Orthorhombic YbAs2 from first principles

This crystal was built from YbSb2 (Cmcm) by replacing Sb by As.

Method
Our DFT code relaxed the cell in r2SCAN, with our DFT code's soft PAW datasets, plane waves to 500 eV, Gaussian smearing of 0.1 eV. That geometry also served for MS2 (VASP). A copy was also relaxed with PBEsol (VASP) and the machine-learned potential PET-OMat-S.

Computing times, on virtual CPUs of a shared Intel Xeon (Granite Rapids) server
Method | k-points | One run
r2SCAN (our DFT code) | 9×9×8 | 2.3 min on 4 CPUs
PBEsol (VASP) | 9×9×8 | not given
MS2 (VASP) | 9×9×8 | not given
PET-OMat-S | n/a | under 1 s on 1 CPU
One run is the wall time to compute the 6-atom cell from scratch, at fixed geometry with those k-points, plus any analysis of its bands, orbitals and charges, which differs between methods.

A machine-learned potential finds that this structure, once disturbed, distorts and gains at least 107 meV per atom. PBEsol: The 4f electrons are frozen in the core as in Yb3+, so there are no 4f levels or moments. MS2: The 4f electrons are frozen in the core as in Yb3+, so there are no 4f levels or moments. The density of states is a broadened average over interpolated bands, and can be 20% or more from the value at the Fermi level itself. A review of the runs doubts the volume per atom, density of states and formation energy from PBEsol (VASP) and MS2 (VASP), as the pseudopotential, basis or grid may have caused an error.

Properties
Method | Formation energy (eV/atom) | Volume per atom (Å³) | Density of states at E_F (states/eV per atom)
r2SCAN | −0.934 | 21.02 | 0.60
PBEsol | −0.891 | 19.83 | 0.43
PET-OMat-S | −0.820 | 20.82 | n/a
MS2 | n/a | n/a | 0.40

It has no band gap in r2SCAN, and the states at the Fermi level are mainly Yb f and As p. With 11×11×11 k-points in place of 9×9×8, r2SCAN gives a density of states at E_F of 0.68 states/eV per atom.

Stability
At 0 K, PET-OMat-S finds it unstable, with imaginary vibration at the zone centre (down to 131i cm⁻¹).

Structure
The crystal is orthorhombic (Cmcm). Its primitive cell in extended XYZ format, in Å:
6
Lattice="2.0285 -7.9341 0 2.0285 7.9341 0 0 0 3.9179" pbc="T T T"
As 2.029 -0.811 0.979
As 2.029 0.811 2.938
As 2.029 3.928 0.979
As 2.029 -3.928 2.938
Yb 2.029 -6.205 0.979
Yb 2.029 6.205 2.938